Relaxed structures: Ti4MoN5

In Ti4MoN5, every Ti atom was replaced by V, Cr, Zr or Hf. Each began in the structure of Ti4MoN5, and the atoms and the lattice relaxed within its symmetry.

Zr4MoN5 (R-3m), held on the lattice of Ti4MoN5, relaxed in PBE (VASP):
{"group": "R-3m", "cell": {"a": 2.996, "c": 37.394}, "sites": [["Mo", "3a", 0, 0, 0], ["N", "3b", 0, 0, 0.5], ["N", "6c", 0, 0, 0.098], ["N", "6c", 0, 0, 0.3025], ["Zr", "6c", 0, 0, 0.2009], ["Zr", "6c", 0, 0, 0.3979]]}
